Relaxed structures: CsAs4N3O6

Shear strain was applied to CsAs4N3O6 between [1-100] and [11-20]. The strain is the decrease of the right angle between them, in hundredths of a radian. Only the atoms relaxed in the strained cells.

CsAs4N3O6 (P6/mmm), relaxed in HSE06 (VASP):
{"group": "P6/mmm", "cell": {"a": 5.257, "c": 10.583}, "sites": [["As", "4h", "1/3", "2/3", 0.2854], ["Cs", "1a", 0, 0, 0], ["N", "1b", 0, 0, 0.5], ["N", "2e", 0, 0, 0.3889], ["O", "6i", 0, 0.5, 0.1943]]}

CsAs4N3O6 (P6/mmm), relaxed in PBEsol (VASP):
{"group": "P6/mmm", "cell": {"a": 5.265, "c": 10.292}, "sites": [["As", "4h", "1/3", "2/3", 0.2862], ["Cs", "1a", 0, 0, 0], ["N", "1b", 0, 0, 0.5], ["N", "2e", 0, 0, 0.3846], ["O", "6i", 0, 0.5, 0.1897]]}

CsAs4N3O6 (P6/mmm), relaxed in r2SCAN (VASP):
{"group": "P6/mmm", "cell": {"a": 5.259, "c": 10.293}, "sites": [["As", "4h", "1/3", "2/3", 0.2867], ["Cs", "1a", 0, 0, 0], ["N", "1b", 0, 0, 0.5], ["N", "2e", 0, 0, 0.385], ["O", "6i", 0, 0.5, 0.1922]]}

CsAs4N3O6 (P6/mmm), relaxed in GAM (VASP):
{"group": "P6/mmm", "cell": {"a": 5.334, "c": 10.705}, "sites": [["As", "4h", "1/3", "2/3", 0.281], ["Cs", "1a", 0, 0, 0], ["N", "1b", 0, 0, 0.5], ["N", "2e", 0, 0, 0.3894], ["O", "6i", 0, 0.5, 0.1906]]}

CsAs4N3O6 (P6/mmm), +1.8% shear strain between [1-100] and [11-20], relaxed in HSE06 (VASP):
{"group": "P2/m", "cell": {"a": 5.217, "b": 10.597, "c": 5.258, "beta": 119.22}, "sites": [["As", "4o", 0.3333, 0.2857, 0.6687], ["Cs", "1a", 0, 0, 0], ["N", "1b", 0, 0.5, 0], ["N", "2i", 0, 0.3891, 0], ["O", "2j", 0.5, 0.1947, 0], ["O", "2k", 0, 0.1948, 0.5], ["O", "2l", 0.5, 0.1948, 0.5]]}

CsAs4N3O6 (P6/mmm), +1.8% shear strain between [1-100] and [11-20], relaxed in PBEsol (VASP):
{"group": "P2/m", "cell": {"a": 5.224, "b": 10.294, "c": 5.266, "beta": 119.22}, "sites": [["As", "4o", 0.3333, 0.2861, 0.6687], ["Cs", "1a", 0, 0, 0], ["N", "1b", 0, 0.5, 0], ["N", "2i", 0, 0.3846, 0], ["O", "2j", 0.5, 0.1897, 0], ["O", "2k", 0, 0.1897, 0.5], ["O", "2l", 0.5, 0.1897, 0.5]]}

CsAs4N3O6 (P6/mmm), +1.8% shear strain between [1-100] and [11-20], relaxed in r2SCAN (VASP):
{"group": "P2/m", "cell": {"a": 5.218, "b": 10.281, "c": 5.259, "beta": 119.22}, "sites": [["As", "4o", 0.3333, 0.2867, 0.6686], ["Cs", "1a", 0, 0, 0], ["N", "1b", 0, 0.5, 0], ["N", "2i", 0, 0.3848, 0], ["O", "2j", 0.5, 0.1921, 0], ["O", "2k", 0, 0.1921, 0.5], ["O", "2l", 0.5, 0.192, 0.5]]}

CsAs4N3O6 (P6/mmm), +1.8% shear strain between [1-100] and [11-20], relaxed in GAM (VASP):
{"group": "P2/m", "cell": {"a": 5.292, "b": 10.707, "c": 5.334, "beta": 119.22}, "sites": [["As", "4o", 0.3333, 0.2809, 0.6686], ["Cs", "1a", 0, 0, 0], ["N", "1b", 0, 0.5, 0], ["N", "2i", 0, 0.3895, 0], ["O", "2j", 0.5, 0.1905, 0], ["O", "2k", 0, 0.1905, 0.5], ["O", "2l", 0.5, 0.1905, 0.5]]}

CsAs4N3O6 (P6/mmm), +3.6% shear strain between [1-100] and [11-20], relaxed in HSE06 (VASP):
{"group": "P2/m", "cell": {"a": 5.176, "b": 10.597, "c": 5.258, "beta": 118.44}, "sites": [["As", "4o", 0.3333, 0.2854, 0.6705], ["Cs", "1a", 0, 0, 0], ["N", "1b", 0, 0.5, 0], ["N", "2i", 0, 0.3891, 0], ["O", "2j", 0.5, 0.1944, 0], ["O", "2k", 0, 0.1945, 0.5], ["O", "2l", 0.5, 0.1944, 0.5]]}

CsAs4N3O6 (P6/mmm), +3.6% shear strain between [1-100] and [11-20], relaxed in PBEsol (VASP):
{"group": "P2/m", "cell": {"a": 5.183, "b": 10.294, "c": 5.266, "beta": 118.44}, "sites": [["As", "4o", 0.3333, 0.2862, 0.6706], ["Cs", "1a", 0, 0, 0], ["N", "1b", 0, 0.5, 0], ["N", "2i", 0, 0.3846, 0], ["O", "2j", 0.5, 0.1897, 0], ["O", "2k", 0, 0.1899, 0.5], ["O", "2l", 0.5, 0.1899, 0.5]]}

CsAs4N3O6 (P6/mmm), +3.6% shear strain between [1-100] and [11-20], relaxed in r2SCAN (VASP):
{"group": "P2/m", "cell": {"a": 5.177, "b": 10.281, "c": 5.26, "beta": 118.44}, "sites": [["As", "4o", 0.3333, 0.2872, 0.6704], ["Cs", "1a", 0, 0, 0], ["N", "1b", 0, 0.5, 0], ["N", "2i", 0, 0.3849, 0], ["O", "2j", 0.5, 0.1926, 0], ["O", "2k", 0, 0.1927, 0.5], ["O", "2l", 0.5, 0.1925, 0.5]]}

CsAs4N3O6 (P6/mmm), +3.6% shear strain between [1-100] and [11-20], relaxed in GAM (VASP):
{"group": "P2/m", "cell": {"a": 5.251, "b": 10.707, "c": 5.335, "beta": 118.44}, "sites": [["As", "4o", 0.3333, 0.281, 0.6704], ["Cs", "1a", 0, 0, 0], ["N", "1b", 0, 0.5, 0], ["N", "2i", 0, 0.3895, 0], ["O", "2j", 0.5, 0.1905, 0], ["O", "2k", 0, 0.1907, 0.5], ["O", "2l", 0.5, 0.1907, 0.5]]}

CsAs4N3O6 (P6/mmm), +5.4% shear strain between [1-100] and [11-20], relaxed in HSE06 (VASP):
{"group": "P2/m", "cell": {"a": 5.135, "b": 10.597, "c": 5.26, "beta": 117.66}, "sites": [["As", "4o", 0.3332, 0.2854, 0.6723], ["Cs", "1a", 0, 0, 0], ["N", "1b", 0, 0.5, 0], ["N", "2i", 0, 0.3891, 0], ["O", "2j", 0.5, 0.1944, 0], ["O", "2k", 0, 0.1947, 0.5], ["O", "2l", 0.5, 0.1944, 0.5]]}

CsAs4N3O6 (P6/mmm), +5.4% shear strain between [1-100] and [11-20], relaxed in PBEsol (VASP):
{"group": "P2/m", "cell": {"a": 5.143, "b": 10.294, "c": 5.267, "beta": 117.66}, "sites": [["As", "4o", 0.3332, 0.2864, 0.6725], ["Cs", "1a", 0, 0, 0], ["N", "1b", 0, 0.5, 0], ["N", "2i", 0, 0.3846, 0], ["O", "2j", 0.5, 0.1898, 0], ["O", "2k", 0, 0.1902, 0.5], ["O", "2l", 0.5, 0.19, 0.5]]}

CsAs4N3O6 (P6/mmm), +5.4% shear strain between [1-100] and [11-20], relaxed in r2SCAN (VASP):
{"group": "P2/m", "cell": {"a": 5.136, "b": 10.281, "c": 5.261, "beta": 117.66}, "sites": [["As", "4o", 0.3332, 0.2873, 0.6722], ["Cs", "1a", 0, 0, 0], ["N", "1b", 0, 0.5, 0], ["N", "2i", 0, 0.3849, 0], ["O", "2j", 0.5, 0.1928, 0], ["O", "2k", 0, 0.1929, 0.5], ["O", "2l", 0.5, 0.1926, 0.5]]}

CsAs4N3O6 (P6/mmm), +5.4% shear strain between [1-100] and [11-20], relaxed in GAM (VASP):
{"group": "P2/m", "cell": {"a": 5.21, "b": 10.707, "c": 5.336, "beta": 117.66}, "sites": [["As", "4o", 0.3332, 0.281, 0.6722], ["Cs", "1a", 0, 0, 0], ["N", "1b", 0, 0.5, 0], ["N", "2i", 0, 0.3895, 0], ["O", "2j", 0.5, 0.1905, 0], ["O", "2k", 0, 0.1908, 0.5], ["O", "2l", 0.5, 0.1907, 0.5]]}
